Relaxed structures: Ca3Mg3In2Ga

In Ca3Mg3In2Ga, every Ca atom was replaced by Sr or Ba. Each began in the structure of Ca3Mg3In2Ga, and the atoms and the lattice relaxed within its symmetry.

Ca3Mg3In2Ga (P-62m), relaxed in PBEsol (our DFT code):
{"group": "P-62m", "cell": {"a": 7.924, "c": 4.241}, "sites": [["Ca", "3f", 0, 0.4045, 0], ["Ga", "1a", 0, 0, 0], ["In", "2d", "1/3", "2/3", 0.5], ["Mg", "3g", 0, 0.7607, 0.5]]}

Ca3Mg3In2Ga (P-62m), relaxed in AM05 (VASP):
{"group": "P-62m", "cell": {"a": 7.946, "c": 4.252}, "sites": [["Ca", "3f", 0, 0.4045, 0], ["Ga", "1a", 0, 0, 0], ["In", "2d", "1/3", "2/3", 0.5], ["Mg", "3g", 0, 0.7609, 0.5]]}

Ca3Mg3In2Ga (P-62m), relaxed in SOGGA (VASP):
{"group": "P-62m", "cell": {"a": 7.918, "c": 4.235}, "sites": [["Ca", "3f", 0, 0.4046, 0], ["Ga", "1a", 0, 0, 0], ["In", "2d", "1/3", "2/3", 0.5], ["Mg", "3g", 0, 0.7606, 0.5]]}

Ca3Mg3In2Ga (P-62m), relaxed in r2SCAN+SOC (our DFT code):
{"group": "P-62m", "cell": {"a": 7.988, "c": 4.281}, "sites": [["Ca", "3f", 0, 0.405, 0], ["Ga", "1a", 0, 0, 0], ["In", "2d", "1/3", "2/3", 0.5], ["Mg", "3g", 0, 0.7627, 0.5]]}

Ca3Mg3In2Ga (P-62m), relaxed in HSE06 (our DFT code):
{"group": "P-62m", "cell": {"a": 8.036, "c": 4.297}, "sites": [["Ca", "3f", 0, 0.4046, 0], ["Ga", "1a", 0, 0, 0], ["In", "2d", "1/3", "2/3", 0.5], ["Mg", "3g", 0, 0.7613, 0.5]]}

Ca3Mg3In2Ga (P-62m), relaxed in LDA (SIESTA):
{"group": "P-62m", "cell": {"a": 7.809, "c": 4.195}, "sites": [["Ca", "3f", 0, 0.4048, 0], ["Ga", "1a", 0, 0, 0], ["In", "2d", "1/3", "2/3", 0.5], ["Mg", "3g", 0, 0.7602, 0.5]]}

Sr3Mg3In2Ga (P-62m), relaxed in PBEsol (our DFT code):
{"group": "P-62m", "cell": {"a": 8.198, "c": 4.437}, "sites": [["Ga", "1a", 0, 0, 0], ["In", "2d", "1/3", "2/3", 0.5], ["Mg", "3g", 0, 0.7653, 0.5], ["Sr", "3f", 0, 0.4065, 0]]}

Sr3Mg3In2Ga (P-62m), relaxed in SOGGA (VASP):
{"group": "P-62m", "cell": {"a": 8.183, "c": 4.432}, "sites": [["Ga", "1a", 0, 0, 0], ["In", "2d", "1/3", "2/3", 0.5], ["Mg", "3g", 0, 0.7653, 0.5], ["Sr", "3f", 0, 0.4066, 0]]}

Sr3Mg3In2Ga (P-62m), relaxed in r2SCAN+SOC (our DFT code):
{"group": "P-62m", "cell": {"a": 8.291, "c": 4.482}, "sites": [["Ga", "1a", 0, 0, 0], ["In", "2d", "1/3", "2/3", 0.5], ["Mg", "3g", 0, 0.7682, 0.5], ["Sr", "3f", 0, 0.4072, 0]]}

Sr3Mg3In2Ga (P-62m), relaxed in HSE06 (our DFT code):
{"group": "P-62m", "cell": {"a": 8.32, "c": 4.495}, "sites": [["Ga", "1a", 0, 0, 0], ["In", "2d", "1/3", "2/3", 0.5], ["Mg", "3g", 0, 0.7662, 0.5], ["Sr", "3f", 0, 0.4069, 0]]}

Sr3Mg3In2Ga (P-62m), relaxed in LDA (SIESTA):
{"group": "P-62m", "cell": {"a": 8.077, "c": 4.394}, "sites": [["Ga", "1a", 0, 0, 0], ["In", "2d", "1/3", "2/3", 0.5], ["Mg", "3g", 0, 0.765, 0.5], ["Sr", "3f", 0, 0.4077, 0]]}

Ba3Mg3In2Ga (P-62m), unstable to distortion according to a learned potential, relaxed in AM05 (VASP):
{"group": "P-62m", "cell": {"a": 8.047, "c": 5.041}, "sites": [["Ba", "3f", 0, 0.4197, 0], ["Ga", "1a", 0, 0, 0], ["In", "2d", "1/3", "2/3", 0.5], ["Mg", "3g", 0, 0.7711, 0.5]]}

Ba3Mg3In2Ga (P-62m), unstable to distortion according to a learned potential, relaxed in SOGGA (VASP):
{"group": "P-62m", "cell": {"a": 7.975, "c": 5.016}, "sites": [["Ba", "3f", 0, 0.4204, 0], ["Ga", "1a", 0, 0, 0], ["In", "2d", "1/3", "2/3", 0.5], ["Mg", "3g", 0, 0.7703, 0.5]]}

Ba3Mg3In2Ga (P-62m), unstable to distortion according to a learned potential, relaxed in r2SCAN+SOC (our DFT code):
{"group": "P-62m", "cell": {"a": 8.213, "c": 5.041}, "sites": [["Ba", "3f", 0, 0.4189, 0], ["Ga", "1a", 0, 0, 0], ["In", "2d", "1/3", "2/3", 0.5], ["Mg", "3g", 0, 0.7736, 0.5]]}

Ba3Mg3In2Ga (P-62m), unstable to distortion according to a learned potential, relaxed in HSE06 (our DFT code):
{"group": "P-62m", "cell": {"a": 8.249, "c": 5.034}, "sites": [["Ba", "3f", 0, 0.4179, 0], ["Ga", "1a", 0, 0, 0], ["In", "2d", "1/3", "2/3", 0.5], ["Mg", "3g", 0, 0.7726, 0.5]]}

Ba3Mg3In2Ga (P-62m), unstable to distortion according to a learned potential, relaxed in LDA (SIESTA):
{"group": "P-62m", "cell": {"a": 7.936, "c": 4.945}, "sites": [["Ba", "3f", 0, 0.4209, 0], ["Ga", "1a", 0, 0, 0], ["In", "2d", "1/3", "2/3", 0.5], ["Mg", "3g", 0, 0.7707, 0.5]]}

Sr3Mg3In2Ga (P-62m), held on the lattice of Ca3Mg3In2Ga, relaxed in r2SCAN (our DFT code):
{"group": "P-62m", "cell": {"a": 7.989, "c": 4.284}, "sites": [["Ga", "1a", 0, 0, 0], ["In", "2d", "1/3", "2/3", 0.5], ["Mg", "3g", 0, 0.7659, 0.5], ["Sr", "3f", 0, 0.4067, 0]]}

Sr3Mg3In2Ga (P-62m), held on the lattice of Ca3Mg3In2Ga, relaxed in PBEsol (our DFT code):
{"group": "P-62m", "cell": {"a": 7.924, "c": 4.241}, "sites": [["Ga", "1a", 0, 0, 0], ["In", "2d", "1/3", "2/3", 0.5], ["Mg", "3g", 0, 0.7631, 0.5], ["Sr", "3f", 0, 0.4056, 0]]}

Sr3Mg3In2Ga (P-62m), held on the lattice of Ca3Mg3In2Ga, relaxed in SOGGA (VASP):
{"group": "P-62m", "cell": {"a": 7.918, "c": 4.235}, "sites": [["Ga", "1a", 0, 0, 0], ["In", "2d", "1/3", "2/3", 0.5], ["Mg", "3g", 0, 0.763, 0.5], ["Sr", "3f", 0, 0.4056, 0]]}

Sr3Mg3In2Ga (P-62m), held on the lattice of Ca3Mg3In2Ga, relaxed in r2SCAN+SOC (our DFT code):
{"group": "P-62m", "cell": {"a": 7.988, "c": 4.281}, "sites": [["Ga", "1a", 0, 0, 0], ["In", "2d", "1/3", "2/3", 0.5], ["Mg", "3g", 0, 0.7657, 0.5], ["Sr", "3f", 0, 0.4068, 0]]}

Sr3Mg3In2Ga (P-62m), held on the lattice of Ca3Mg3In2Ga, relaxed in HSE06 (our DFT code):
{"group": "P-62m", "cell": {"a": 8.036, "c": 4.297}, "sites": [["Ga", "1a", 0, 0, 0], ["In", "2d", "1/3", "2/3", 0.5], ["Mg", "3g", 0, 0.7638, 0.5], ["Sr", "3f", 0, 0.4062, 0]]}

Sr3Mg3In2Ga (P-62m), held on the lattice of Ca3Mg3In2Ga, relaxed in LDA (SIESTA):
{"group": "P-62m", "cell": {"a": 7.809, "c": 4.195}, "sites": [["Ga", "1a", 0, 0, 0], ["In", "2d", "1/3", "2/3", 0.5], ["Mg", "3g", 0, 0.7626, 0.5], ["Sr", "3f", 0, 0.4063, 0]]}
